Relaxed structures from a DFT study of P on O's site in ZrO2 (P21/c)

They can include metastable forms and reference structures, such as a clean host or a free molecule. Learned potentials proposed many of the starting structures, and made any amorphous part.

A periodic cell (O95PZr48, charge +2, atomic moments summing to 0.6 μB), relaxed in r2SCAN:
144
Lattice="-4.2916 10.4506 -5.2504 -4.2916 -10.4506 -5.2504 -6.8758 0 10.5295" pbc="T T T"
Zr -7.684 0.147 -9.039
O -9.05 1.358 -7.92
O -8.753 -1.363 -7.744
O -6.93 -4.317 -7.06
Zr -10.366 -0.228 -6.733
Zr -8.239 -2.931 -6.349
Zr -8.232 2.545 -6.262
O -6.352 3.347 -6.169
O -6.52 -1.576 -6.099
P -7.119 -0.032 -5.897
O -4.555 -3.943 -5.36
O -4.439 1.294 -5.375
O -4.538 6.497 -5.36
O -4.535 -9.196 -5.35
O -9.773 1.287 -5.324
O -9.315 -1.368 -5.095
O -7.347 -3.488 -4.474
O -7.423 1.873 -4.362
O -7.382 7.002 -4.401
Zr -5.613 2.826 -4.153
Zr -5.621 -7.62 -4.136
Zr -10.841 -2.406 -4.1
Zr -5.6 -2.436 -4.098
Zr -5.646 8.047 -4.149
Zr -8.547 -5.012 -3.719
Zr -3.385 -5.012 -3.714
Zr -8.577 0.183 -3.716
Zr -3.363 0.233 -3.719
Zr -3.39 5.443 -3.732
Zr -8.546 5.46 -3.697
O -6.786 4.39 -3.492
O -6.815 -6.094 -3.437
O -11.991 -0.871 -3.4
O -6.821 -0.928 -3.417
O -4.972 1.338 -2.757
O -10.12 -3.877 -2.718
O -4.972 -3.865 -2.72
O -10.15 1.347 -2.706
O -4.994 6.553 -2.732
O -4.521 -6.528 -2.493
O -9.654 -1.337 -2.485
O -4.473 -1.346 -2.516
O -9.63 3.88 -2.507
O -4.478 3.873 -2.516
O -2.665 -4.398 -1.766
O -7.8 -4.326 -1.814
O -7.798 0.852 -1.806
O -2.642 0.865 -1.807
O -7.804 6.079 -1.795
O -12.97 0.863 -1.746
Zr -6.11 -5.415 -1.51
Zr -11.221 -0.206 -1.489
Zr -6.056 -0.217 -1.512
Zr -6.084 4.968 -1.531
Zr -8.98 -2.807 -1.077
Zr -3.821 -2.825 -1.083
Zr -8.975 2.387 -1.108
Zr -3.816 2.396 -1.093
Zr -8.994 7.615 -1.086
O -7.249 -6.957 -0.792
O -2.078 -1.755 -0.818
O -12.414 -1.726 -0.76
O -7.238 -1.738 -0.797
O -7.232 3.46 -0.827
O -2.08 3.481 -0.801
O -7.276 8.71 -0.811
O -5.397 -3.96 -0.095
O -10.559 -3.934 -0.084
O -10.538 1.276 -0.091
O -5.376 1.264 -0.103
O -5.437 6.44 -0.098
O -10.572 6.484 -0.087
O -10.052 -6.475 0.137
O -4.93 -6.484 0.121
O -10.066 -1.257 0.124
O -4.901 -1.269 0.122
O -4.9 3.943 0.118
O -10.059 3.951 0.125
O -8.221 -3.477 0.844
O -3.039 1.734 0.833
O -8.191 1.752 0.818
O -8.256 6.956 0.83
O -8.256 -8.697 0.86
O -13.387 -3.461 0.861
O -13.388 1.734 0.943
Zr -6.531 -7.634 1.146
Zr -11.639 -2.402 1.119
Zr -6.476 -2.399 1.116
Zr -11.642 2.84 1.114
Zr -6.465 2.839 1.116
Zr -9.404 -5.002 1.547
Zr -9.319 0.223 1.482
Zr -4.245 0.219 1.54
Zr -9.409 5.427 1.543
O -7.678 -6.09 1.839
O -7.623 -0.847 1.809
O -2.475 -0.836 1.82
O -12.811 4.383 1.815
O -7.663 4.353 1.824
O -12.77 -0.795 1.922
O -10.989 -3.894 2.546
O -5.839 -3.882 2.538
O -10.926 1.346 2.513
O -5.816 1.352 2.533
O -10.987 6.55 2.545
O -10.371 -1.418 2.706
O -10.5 -6.576 2.782
O -5.331 -1.343 2.757
O -10.496 3.873 2.755
O -5.329 3.891 2.753
O -10.506 9.093 2.769
O -8.654 -4.394 3.485
O -8.674 0.837 3.476
O -3.478 0.889 3.456
O -8.645 6.095 3.468
Zr -11.693 -0.17 3.685
Zr -12.075 5.002 3.747
Zr -6.896 5.028 3.74
Zr -6.906 -5.458 3.753
Zr -12.079 -5.442 3.757
Zr -6.908 -0.221 3.757
Zr -9.845 -8.054 4.192
Zr -9.791 -2.884 4.182
Zr -9.764 2.447 4.18
Zr -4.687 2.399 4.17
Zr -9.833 7.602 4.169
O -8.102 -6.993 4.467
O -8.088 -1.761 4.452
O -8.065 3.498 4.463
O -6.265 1.272 5.16
O -10.928 -6.492 5.413
O -10.94 -1.283 5.36
O -5.779 -1.268 5.392
O -10.94 3.972 5.374
O -10.925 9.182 5.39
O -9.098 -3.476 6.12
O -9.056 1.769 6.116
Zr -7.34 -2.405 6.382
Zr -7.325 2.84 6.396
Zr -5.131 0.215 6.81
O -8.529 -0.869 7.076
O -8.535 4.368 7.089
O -6.695 1.343 7.802
Zr -7.787 -0.22 8.995

A periodic cell (O95PZr48, charge +5), relaxed in r2SCAN:
144
Lattice="-4.2916 10.4506 -5.2504 -4.2916 -10.4506 -5.2504 -6.8758 0 10.5295" pbc="T T T"
Zr -7.791 0.019 -9.017
O -9.106 1.295 -7.881
O -8.751 -1.354 -7.78
O -6.96 -4.351 -7.068
Zr -10.401 -0.242 -6.767
O -6.281 3.06 -6.722
Zr -8.153 -2.859 -6.333
Zr -8.44 2.48 -6.229
O -6.426 -1.708 -6.036
O -4.54 -3.972 -5.356
O -4.51 6.486 -5.393
O -4.39 -9.192 -5.324
O -4.553 1.185 -5.334
O -9.795 1.257 -5.301
O -9.209 -1.261 -5.143
O -7.332 1.701 -4.643
O -7.374 -3.489 -4.436
O -7.389 6.975 -4.43
Zr -5.678 8.005 -4.175
Zr -5.616 -7.601 -4.148
Zr -10.778 -2.362 -4.123
Zr -5.646 -2.432 -4.097
Zr -5.592 2.732 -4.086
Zr -8.567 -5.009 -3.732
Zr -3.377 -5.017 -3.745
Zr -8.547 0.196 -3.706
Zr -3.366 0.199 -3.698
Zr -8.542 5.44 -3.711
Zr -3.412 5.447 -3.743
O -6.818 4.289 -3.565
O -6.812 -6.081 -3.461
O -6.805 -0.869 -3.439
O -11.972 -0.825 -3.403
O -4.989 6.561 -2.752
O -10.124 -3.852 -2.728
O -4.947 -3.88 -2.721
O -10.122 1.356 -2.692
O -4.95 1.351 -2.711
O -4.525 -6.57 -2.512
O -9.634 -1.305 -2.505
O -4.482 -1.34 -2.5
O -9.653 3.89 -2.54
O -4.478 3.871 -2.534
O -7.738 0.929 -1.877
O -7.818 -4.337 -1.803
O -2.628 0.86 -1.794
O -7.792 6.08 -1.824
O -2.671 -4.517 -1.735
O -12.989 0.897 -1.672
Zr -6.124 -5.402 -1.537
Zr -11.233 -0.167 -1.494
Zr -6.041 -0.223 -1.509
Zr -6.051 5.007 -1.542
Zr -8.983 -2.793 -1.097
Zr -3.826 -2.844 -1.104
Zr -8.927 2.414 -1.142
Zr -3.796 2.405 -1.075
Zr -8.976 7.645 -1.106
O -2.07 -1.801 -0.877
O -7.205 3.478 -0.857
O -7.225 -6.997 -0.813
O -12.414 -1.692 -0.759
O -7.246 -1.714 -0.813
O -2.038 3.469 -0.81
O -7.236 8.7 -0.816
O -5.41 -3.966 -0.101
O -10.568 -3.909 -0.097
O -5.362 1.266 -0.094
O -5.416 6.486 -0.115
O -10.566 1.337 -0.029
O -9.965 4.063 0.03
O -10.076 -6.455 0.111
O -4.957 -6.496 0.121
O -4.894 -1.284 0.113
O -10.079 -1.233 0.118
O -4.896 3.957 0.101
O -8.237 -3.441 0.835
O -3.014 1.729 0.835
O -8.213 1.761 0.789
O -8.219 7.036 0.823
O -8.308 -8.662 0.884
O -13.396 -3.439 0.865
Zr -11.45 3.055 0.948
Zr -11.652 -2.389 1.109
Zr -6.471 -2.402 1.087
Zr -6.469 2.839 1.095
Zr -6.591 -7.617 1.169
Zr -9.426 -4.961 1.515
Zr -9.312 0.19 1.484
Zr -4.255 0.221 1.527
O -13.423 1.949 1.453
Zr -9.317 5.507 1.528
O -12.679 4.539 1.668
O -7.694 -6.045 1.81
O -2.487 -0.856 1.794
O -7.644 -0.819 1.774
O -7.628 4.392 1.791
O -12.848 -0.792 1.91
O -10.989 -3.854 2.538
O -5.83 -3.868 2.522
O -5.843 1.357 2.524
O -10.959 6.591 2.537
O -10.519 -6.545 2.732
O -5.37 -1.326 2.745
O -11.362 1.565 2.672
O -10.403 3.908 2.686
O -5.331 3.89 2.741
O -10.486 -1.326 2.76
O -10.493 9.117 2.753
P -12.944 1.769 2.946
O -8.823 0.878 3.404
O -8.663 -4.369 3.471
O -3.51 0.87 3.459
O -8.626 6.127 3.454
Zr -11.995 5.118 3.63
Zr -12.101 -5.405 3.741
Zr -6.895 -5.365 3.684
Zr -6.929 -0.185 3.74
Zr -6.888 5.041 3.727
Zr -11.956 -0.431 3.884
Zr -9.897 -7.972 4.085
Zr -9.794 -2.868 4.192
Zr -4.702 2.41 4.154
Zr -9.804 2.463 4.236
Zr -9.805 7.635 4.165
O -8.094 -6.983 4.431
O -8.103 -1.718 4.428
O -8.118 3.52 4.448
O -6.253 -3.907 5.145
O -6.313 1.295 5.14
O -11.12 3.926 5.312
O -10.883 -6.505 5.387
O -10.898 -1.347 5.434
O -5.774 -1.223 5.358
O -10.967 9.154 5.362
O -9.101 -3.429 6.133
O -9.128 1.804 6.108
Zr -7.334 -2.374 6.345
Zr -7.351 2.861 6.363
Zr -5.142 0.215 6.807
O -8.491 -0.816 7.055
O -8.56 4.381 7.06
O -6.706 1.38 7.789
Zr -7.785 -0.218 8.984

A periodic cell (O95PZr48, charge +4, atomic moments summing to 0.7 μB), relaxed in r2SCAN:
144
Lattice="-4.2916 10.4506 -5.2504 -4.2916 -10.4506 -5.2504 -6.8758 0 10.5295" pbc="T T T"
Zr -7.818 0.03 -9.017
O -9.209 1.295 -7.918
O -8.754 -1.338 -7.777
P -6.328 1.78 -7.387
O -6.946 -4.34 -7.056
Zr -10.421 -0.25 -6.768
O -6.223 3.125 -6.576
Zr -8.115 -2.829 -6.328
Zr -8.524 2.465 -6.234
O -6.393 -1.649 -6.055
O -4.531 -3.957 -5.352
O -4.509 6.51 -5.383
O -4.364 -9.171 -5.319
O -9.837 1.242 -5.293
O -4.521 1.226 -5.347
O -9.206 -1.254 -5.143
O -7.362 1.711 -4.644
O -7.352 -3.463 -4.438
O -7.391 6.977 -4.427
Zr -5.682 8.005 -4.171
Zr -5.626 -7.587 -4.148
Zr -10.778 -2.359 -4.123
Zr -5.624 -2.392 -4.122
Zr -5.601 2.766 -4.11
Zr -8.558 -4.987 -3.732
Zr -3.36 -5.011 -3.729
Zr -8.547 0.206 -3.706
Zr -3.359 0.226 -3.704
Zr -8.561 5.456 -3.697
Zr -3.403 5.454 -3.74
O -6.809 -6.059 -3.46
O -6.821 4.305 -3.55
O -6.808 -0.86 -3.432
O -11.963 -0.818 -3.408
O -4.945 -3.862 -2.723
O -10.12 -3.841 -2.724
O -10.112 1.367 -2.699
O -4.954 1.37 -2.73
O -4.976 6.576 -2.746
O -4.527 -6.564 -2.503
O -9.632 -1.299 -2.499
O -4.479 -1.323 -2.506
O -9.663 3.903 -2.497
O -4.48 3.887 -2.528
O -7.739 0.942 -1.872
O -7.816 -4.322 -1.798
O -2.626 0.876 -1.791
O -7.79 6.093 -1.815
O -2.669 -4.489 -1.728
O -12.986 0.898 -1.675
Zr -6.118 -5.375 -1.529
Zr -11.221 -0.157 -1.492
Zr -6.046 -0.212 -1.512
Zr -6.046 5.023 -1.536
Zr -8.986 -2.776 -1.082
Zr -3.835 -2.829 -1.102
Zr -8.933 2.423 -1.122
Zr -3.803 2.419 -1.083
Zr -8.988 7.636 -1.096
O -2.075 -1.784 -0.869
O -7.204 -6.993 -0.813
O -12.405 -1.687 -0.758
O -7.251 -1.7 -0.801
O -7.207 3.499 -0.839
O -2.039 3.478 -0.814
O -7.243 8.691 -0.811
O -12.386 3.434 -0.747
O -10.572 -3.895 -0.088
O -5.414 -3.944 -0.097
O -10.546 1.339 -0.078
O -5.365 1.281 -0.104
O -10.547 6.526 -0.083
O -5.395 6.503 -0.112
O -10.062 -6.442 0.115
O -4.9 -1.268 0.111
O -10.077 -1.212 0.13
O -9.986 4.032 0.091
O -4.89 3.972 0.106
O -4.972 -6.464 0.16
O -8.234 -3.447 0.842
O -3.022 1.742 0.83
O -8.206 1.773 0.808
O -8.217 7.024 0.835
O -8.298 -8.648 0.893
O -13.392 -3.42 0.873
Zr -11.647 -2.373 1.115
Zr -6.485 -2.377 1.112
Zr -6.464 2.852 1.103
Zr -11.436 2.967 1.08
Zr -6.59 -7.601 1.193
Zr -9.426 -4.955 1.529
Zr -9.353 0.247 1.525
Zr -4.256 0.229 1.522
Zr -9.329 5.5 1.539
O -13.387 1.948 1.584
O -12.681 4.519 1.715
O -2.497 -0.861 1.794
O -7.651 -0.829 1.81
O -7.628 4.396 1.807
O -7.711 -6.061 1.854
O -12.858 -0.755 1.905
O -10.987 -3.855 2.54
O -5.848 -3.872 2.542
O -5.824 1.367 2.519
O -10.962 1.425 2.552
O -10.957 6.598 2.552
O -10.515 -6.54 2.736
O -5.338 -1.333 2.743
O -10.412 3.928 2.735
O -5.321 3.903 2.744
O -10.457 -1.352 2.753
O -10.489 9.127 2.764
O -8.674 -4.385 3.498
O -8.675 0.867 3.474
O -3.52 0.867 3.465
O -8.626 6.131 3.469
Zr -12.091 -5.395 3.747
Zr -6.918 -5.402 3.748
Zr -6.905 -0.195 3.745
Zr -6.887 5.043 3.737
Zr -11.994 5.123 3.66
Zr -11.886 -0.348 3.82
Zr -9.878 -7.953 4.084
Zr -9.789 -2.859 4.202
Zr -9.794 2.424 4.188
Zr -4.693 2.418 4.157
Zr -9.797 7.644 4.171
O -8.079 -1.744 4.447
O -8.098 3.516 4.442
O -6.277 1.298 5.15
O -11.074 3.956 5.346
O -10.881 -6.495 5.395
O -10.873 -1.306 5.421
O -5.762 -1.236 5.38
O -10.972 9.168 5.365
O -9.107 1.803 6.109
O -9.098 -3.426 6.151
Zr -7.334 -2.369 6.364
Zr -7.352 2.863 6.354
Zr -5.134 0.224 6.81
O -8.491 -0.811 7.068
O -8.546 4.396 7.062
O -6.703 1.382 7.788
Zr -7.783 -0.205 8.984

A periodic cell (O47PZr24, charge +1), relaxed in r2SCAN:
72
Lattice="6.0144 -5.2253 -5.2696 6.0144 5.2253 -5.2696 3.4302 0 10.5104" pbc="T T T"
O 8.526 0.838 -7.062
Zr 10.226 -0.287 -6.767
Zr 7.344 -2.872 -6.364
Zr 7.369 2.369 -6.377
O 9.068 -1.796 -6.058
O 10.792 1.233 -5.329
O 11.433 -1.286 -5.17
O 6.249 3.941 -5.168
O 6.295 -1.32 -5.114
O 8.178 -3.722 -4.582
O 8.029 1.829 -4.384
Zr 9.822 -2.459 -4.143
Zr 9.761 2.852 -4.103
Zr 12.059 0.178 -3.759
Zr 6.941 0.194 -3.732
O 8.749 -0.719 -3.553
O 5.343 -3.948 -2.693
O 10.497 1.334 -2.728
O 5.364 1.352 -2.745
O 11.011 -1.367 -2.52
O 5.761 -1.316 -2.5
O 5.854 3.89 -2.518
P 8.314 -3.155 -2.16
O 2.532 0.893 -1.884
O 12.849 0.867 -1.868
O 7.674 0.8 -1.767
Zr 14.549 -0.251 -1.575
Zr 9.461 -0.19 -1.579
Zr 4.223 -0.165 -1.522
Zr 6.521 2.399 -1.113
Zr 6.177 -2.786 -1.046
O 8.232 -1.942 -0.902
O 3.075 -1.736 -0.783
O 8.227 3.574 -0.808
O 10.096 1.249 -0.139
O 4.967 1.281 -0.147
O 5.354 -1.251 0.146
O 10.493 -1.308 0.085
O 7.225 -3.58 0.702
O 7.313 1.727 0.773
O 12.424 1.685 0.802
Zr 8.993 -2.487 1.118
Zr 9.009 2.824 1.093
Zr 0.805 0.152 1.462
Zr 6.166 0.21 1.484
Zr 11.21 0.173 1.504
O 7.842 -0.956 1.767
O 12.942 -0.927 1.815
O 7.791 4.311 1.813
O 2.578 -0.831 1.932
O 9.627 -3.924 2.505
O 4.728 1.27 2.462
O 9.661 1.311 2.485
O 4.999 -1.383 2.742
O 10.155 -1.392 2.73
O 10.131 3.857 2.733
O 6.924 0.845 3.432
Zr 3.532 -0.262 3.744
Zr 8.599 -0.253 3.727
Zr 5.69 2.357 4.122
Zr 5.672 -2.865 4.159
O 7.4 -1.767 4.448
O 7.37 3.472 4.441
O 9.185 -3.983 5.144
O 9.235 1.229 5.126
O 4.117 1.23 5.161
O 4.592 -1.313 5.377
O 6.418 1.7 6.042
Zr 8.105 -2.405 6.361
Zr 8.113 2.788 6.355
Zr 5.222 0.192 6.77
O 6.917 -0.907 7.071

A periodic cell (O95PZr48, charge +1), relaxed in r2SCAN:
144
Lattice="-4.2916 10.4506 -5.2504 -4.2916 -10.4506 -5.2504 -6.8758 0 10.5295" pbc="T T T"
Zr -7.774 0.181 -9.058
O -9.252 1.309 -7.949
O -8.76 -1.32 -7.764
P -6.289 2.095 -7.397
O -6.924 -4.321 -7.064
Zr -10.393 -0.247 -6.762
Zr -8.096 -2.804 -6.348
Zr -8.436 2.475 -6.294
O -6.37 3.302 -6.153
O -6.412 -1.599 -6.034
O -4.563 -9.169 -5.364
O -4.539 -3.947 -5.363
O -4.527 6.516 -5.383
O -9.807 1.242 -5.321
O -4.481 1.272 -5.346
O -9.215 -1.265 -5.132
O -7.384 1.686 -4.535
O -7.347 -3.457 -4.446
O -7.374 6.988 -4.421
Zr -5.649 8.045 -4.155
Zr -5.651 -7.584 -4.148
Zr -10.794 -2.387 -4.136
Zr -5.623 -2.36 -4.14
Zr -5.63 2.793 -4.116
Zr -8.559 -4.974 -3.739
Zr -3.382 -4.997 -3.728
Zr -8.557 0.22 -3.713
Zr -3.371 0.238 -3.724
Zr -8.553 5.466 -3.701
Zr -3.396 5.45 -3.738
O -6.84 -6.058 -3.456
O -6.818 4.335 -3.496
O -11.966 -0.862 -3.439
O -6.826 -0.878 -3.406
O -4.967 6.584 -2.75
O -10.133 -3.857 -2.727
O -4.967 -3.842 -2.726
O -10.117 1.367 -2.726
O -4.971 1.356 -2.736
O -4.575 -6.518 -2.503
O -9.649 -1.322 -2.491
O -4.479 -1.317 -2.509
O -9.654 3.903 -2.488
O -4.483 3.89 -2.515
O -12.929 0.906 -1.856
O -7.821 -4.31 -1.811
O -7.774 0.911 -1.831
O -2.643 0.884 -1.803
O -7.785 6.096 -1.808
O -2.673 -4.433 -1.746
Zr -6.117 -5.37 -1.523
Zr -11.215 -0.181 -1.511
Zr -6.067 -0.212 -1.511
Zr -6.048 5.02 -1.527
Zr -9 -2.793 -1.072
Zr -3.829 -2.82 -1.106
Zr -8.97 2.419 -1.096
Zr -3.82 2.411 -1.092
Zr -8.989 7.61 -1.085
O -7.22 -6.967 -0.821
O -2.078 -1.763 -0.847
O -12.424 -1.677 -0.757
O -7.263 -1.709 -0.784
O -7.225 3.508 -0.823
O -2.086 3.504 -0.809
O -7.25 8.686 -0.815
O -10.576 -3.918 -0.085
O -5.403 -3.934 -0.101
O -10.516 1.284 -0.126
O -5.381 1.28 -0.111
O -10.563 6.499 -0.079
O -5.388 6.509 -0.122
O -10.057 -6.459 0.125
O -10.083 -1.254 0.134
O -4.909 -1.265 0.113
O -10.052 3.965 0.135
O -4.905 3.976 0.111
O -4.962 -6.449 0.158
O -13.312 1.547 0.696
O -8.251 -8.673 0.83
O -8.227 -3.471 0.839
O -8.17 1.746 0.799
O -3.065 1.757 0.83
O -8.225 6.962 0.832
O -13.396 -3.44 0.856
Zr -11.667 -2.352 1.142
Zr -6.477 -2.395 1.12
Zr -11.659 2.796 1.133
Zr -6.471 2.852 1.106
Zr -6.556 -7.596 1.164
Zr -9.427 -4.973 1.549
Zr -9.317 0.219 1.498
Zr -4.257 0.225 1.526
Zr -9.401 5.43 1.536
O -12.742 4.525 1.734
O -7.702 -6.072 1.844
O -7.618 -0.876 1.842
O -2.507 -0.86 1.796
O -7.663 4.364 1.824
O -12.885 -0.817 1.943
O -10.996 -3.857 2.538
O -5.837 -3.878 2.539
O -10.746 1.3 2.479
O -5.811 1.361 2.516
O -10.979 6.577 2.548
O -5.303 -1.347 2.748
O -5.334 3.907 2.745
O -10.509 -6.552 2.761
O -10.468 -1.351 2.754
O -10.475 3.887 2.771
O -10.496 9.113 2.756
O -8.671 -4.361 3.492
O -8.57 0.878 3.485
O -3.511 0.869 3.455
O -8.649 6.114 3.469
Zr -6.906 5.034 3.742
Zr -12.025 5.069 3.703
Zr -12.071 -5.422 3.754
Zr -6.934 -5.445 3.777
Zr -11.941 -0.236 3.762
Zr -6.883 -0.216 3.754
Zr -4.683 2.414 4.148
Zr -9.838 -8.062 4.153
Zr -9.817 -2.831 4.187
Zr -9.777 2.396 4.154
Zr -9.815 7.634 4.163
O -8.113 -6.978 4.46
O -8.082 -1.75 4.453
O -8.089 3.512 4.456
O -6.248 1.286 5.155
O -10.915 -6.5 5.413
O -10.899 -1.264 5.4
O -5.762 -1.268 5.379
O -11.006 3.97 5.378
O -10.948 9.201 5.371
O -9.12 -3.411 6.14
O -9.07 1.777 6.104
Zr -7.347 -2.383 6.369
Zr -7.338 2.854 6.374
Zr -5.117 0.229 6.78
O -8.513 -0.833 7.066
O -8.54 4.38 7.076
O -6.695 1.356 7.785
Zr -7.795 -0.209 8.977

A periodic cell (O47PZr24, charge +1), relaxed in r2SCAN:
72
Lattice="6.0144 -5.2253 -5.2696 6.0144 5.2253 -5.2696 3.4302 0 10.5104" pbc="T T T"
O 8.537 0.879 -7.08
Zr 10.27 -0.214 -6.789
Zr 7.326 -2.809 -6.38
Zr 7.359 2.398 -6.381
O 9.049 -1.748 -6.102
O 10.812 1.311 -5.382
O 6.254 -1.259 -5.166
O 11.314 -1.338 -5.17
O 6.295 3.979 -5.173
O 8.045 -3.462 -4.369
O 8.044 1.819 -4.403
Zr 9.787 -2.375 -4.167
Zr 9.819 2.826 -4.153
Zr 6.905 0.228 -3.762
Zr 12.101 0.191 -3.804
O 8.647 -0.814 -3.499
O 5.302 1.332 -2.764
O 10.467 1.329 -2.756
O 5.459 -3.861 -2.737
O 10.964 -1.324 -2.551
O 5.817 3.853 -2.557
O 5.79 -1.313 -2.549
O 12.849 0.851 -1.881
O 7.627 0.848 -1.806
O 2.473 0.874 -1.817
Zr 4.194 -0.213 -1.556
Zr 9.392 -0.204 -1.566
Zr 14.591 -0.213 -1.584
Zr 6.377 2.328 -1.152
Zr 6.364 -2.72 -1.079
O 8.251 -1.882 -0.97
O 8.07 3.599 -0.971
O 3.056 -1.731 -0.805
O 10.052 1.302 -0.154
O 4.872 1.245 -0.131
O 5.389 -1.245 0.053
O 10.54 -1.225 0.065
O 7.263 1.763 0.73
O 12.414 1.724 0.769
O 7.119 -3.26 0.878
Zr 8.972 -2.401 1.039
Zr 9.009 2.817 1.086
Zr 0.909 0.161 1.493
Zr 6.133 0.24 1.452
Zr 11.219 0.217 1.5
O 7.88 -0.778 1.705
O 12.957 -0.845 1.797
O 2.718 -0.746 1.844
O 7.746 4.209 1.884
O 9.606 -3.887 2.439
O 4.545 1.372 2.474
O 9.644 1.366 2.479
O 5.099 -1.41 2.656
O 10.123 -1.353 2.71
O 10.14 3.884 2.694
O 6.806 0.87 3.41
Zr 8.548 -0.211 3.695
Zr 3.745 -0.138 3.672
Zr 5.67 -2.889 4.106
Zr 5.699 2.479 4.124
O 7.381 -1.746 4.395
O 7.395 3.525 4.468
P 1.545 0.031 4.59
O 9.197 -3.956 5.112
O 4.198 1.344 5.107
O 9.206 1.275 5.104
O 4.54 -1.263 5.317
O 6.421 1.765 6.073
Zr 8.123 -2.395 6.322
Zr 8.118 2.846 6.347
Zr 5.215 0.246 6.754
O 6.903 -0.886 7.039

A periodic cell (O47PZr24, charge +3), relaxed in r2SCAN:
72
Lattice="6.0144 -5.2253 -5.2696 6.0144 5.2253 -5.2696 3.4302 0 10.5104" pbc="T T T"
O 8.456 0.81 -7.048
Zr 10.153 -0.28 -6.783
Zr 7.338 2.387 -6.375
O 9.044 -1.852 -6.002
O 10.73 1.244 -5.315
O 6.292 -1.283 -5.156
O 11.452 -1.23 -5.21
O 6.211 3.941 -5.168
O 7.98 1.861 -4.355
Zr 9.99 -2.321 -4.153
Zr 9.714 2.876 -4.108
Zr 12.087 0.245 -3.768
O 8.078 -3.316 -3.701
Zr 6.93 0.192 -3.738
O 8.775 -0.711 -3.561
O 5.247 -3.935 -2.707
O 5.344 1.351 -2.731
O 10.494 1.366 -2.723
O 11.041 -1.313 -2.551
O 5.76 -1.331 -2.539
O 5.814 3.899 -2.533
P 8.154 -3.506 -2.059
O 12.881 0.932 -1.91
O 7.635 0.756 -1.745
O 2.432 0.861 -1.701
Zr 14.546 -0.224 -1.574
Zr 9.455 -0.139 -1.61
Zr 4.192 -0.135 -1.52
O 8.29 -2.078 -1.247
Zr 6.027 -2.77 -1.055
Zr 6.524 2.394 -1.125
O 8.252 3.532 -0.862
O 3.086 -1.78 -0.811
O 4.911 1.331 -0.123
O 10.091 1.276 -0.137
O 10.42 -1.285 0.049
O 5.31 -1.193 0.139
O 7.2 -3.511 0.598
O 12.444 1.675 0.779
O 7.253 1.783 0.784
Zr 8.955 -2.471 1.06
Zr 8.985 2.835 1.092
Zr 0.719 0.086 1.507
Zr 6.113 0.248 1.489
Zr 11.182 0.201 1.482
O 7.809 -0.905 1.681
O 12.887 -0.941 1.836
O 7.804 4.375 1.784
O 2.568 -0.739 1.882
O 9.595 -3.858 2.486
O 9.63 1.338 2.477
O 4.626 1.388 2.489
O 5.01 -1.358 2.722
O 10.102 -1.36 2.686
O 10.103 3.881 2.746
O 6.845 0.855 3.434
Zr 8.547 -0.2 3.701
Zr 3.591 -0.306 3.772
Zr 10.701 -2.746 4.067
Zr 5.674 -2.85 4.162
Zr 5.659 2.394 4.152
O 7.4 -1.745 4.436
O 7.334 3.513 4.444
O 9.191 1.245 5.125
O 9.328 -3.95 5.166
O 4.09 1.226 5.171
O 4.605 -1.306 5.406
O 6.364 1.73 6.085
Zr 8.089 -2.368 6.346
Zr 8.077 2.774 6.351
Zr 5.187 0.201 6.812
O 6.903 -0.858 7.085

A periodic cell (O47PZr24, charge +3), relaxed in r2SCAN:
72
Lattice="6.0144 -5.2253 -5.2696 6.0144 5.2253 -5.2696 3.4302 0 10.5104" pbc="T T T"
O 8.613 0.949 -7.116
Zr 10.312 -0.191 -6.772
Zr 7.345 -2.792 -6.387
Zr 7.365 2.396 -6.388
O 9.057 -1.695 -6.055
O 10.89 1.366 -5.303
O 6.251 -1.261 -5.165
O 6.26 3.967 -5.196
O 11.337 -1.33 -5.128
O 8.076 1.772 -4.455
O 8.082 -3.516 -4.415
Zr 9.761 -2.383 -4.158
Zr 9.79 2.836 -4.151
Zr 6.898 0.253 -3.771
Zr 11.954 0.134 -3.684
O 8.596 -0.869 -3.421
O 5.479 -3.845 -2.765
O 5.311 1.36 -2.758
O 10.443 1.311 -2.717
O 5.767 -1.276 -2.558
O 10.923 -1.325 -2.505
O 5.872 3.89 -2.543
O 12.913 1.009 -2.035
O 2.502 0.923 -1.854
O 7.672 0.966 -1.851
Zr 4.17 -0.174 -1.554
Zr 14.564 -0.201 -1.608
Zr 9.338 -0.2 -1.517
Zr 6.299 -2.627 -1.143
Zr 6.378 2.357 -1.134
P 7.416 -4.994 -0.861
O 8.145 -1.83 -0.844
O 3.034 -1.673 -0.754
O 8.027 3.933 -0.698
O 4.908 1.268 -0.141
O 10.063 1.287 -0.125
O 10.514 -1.266 0.097
O 5.393 -1.248 0.066
O 7.534 -4 0.482
O 12.47 1.648 0.705
O 7.328 1.719 0.672
Zr 9.058 -2.404 1.053
Zr 9.012 2.827 1.141
Zr 0.873 0.163 1.408
Zr 6.163 0.25 1.441
Zr 11.249 0.218 1.518
O 7.783 -0.981 1.761
O 12.962 -0.886 1.868
O 2.634 -0.818 1.933
O 7.672 4.178 1.913
O 9.646 -3.88 2.434
O 4.558 1.342 2.458
O 9.667 1.349 2.489
O 5.085 -1.418 2.641
O 10.129 -1.336 2.713
O 10.112 3.901 2.698
O 6.869 0.923 3.341
Zr 3.765 -0.185 3.634
Zr 8.556 -0.228 3.708
Zr 5.656 -2.882 4.136
Zr 5.712 2.442 4.126
O 7.327 -1.679 4.451
O 7.311 3.623 4.514
O 9.209 -3.947 5.08
O 4.158 1.283 5.08
O 9.207 1.283 5.099
O 4.525 -1.299 5.314
O 6.428 1.725 6.022
Zr 8.108 -2.378 6.303
Zr 8.104 2.851 6.345
Zr 5.222 0.228 6.745
O 6.869 -0.929 7.083
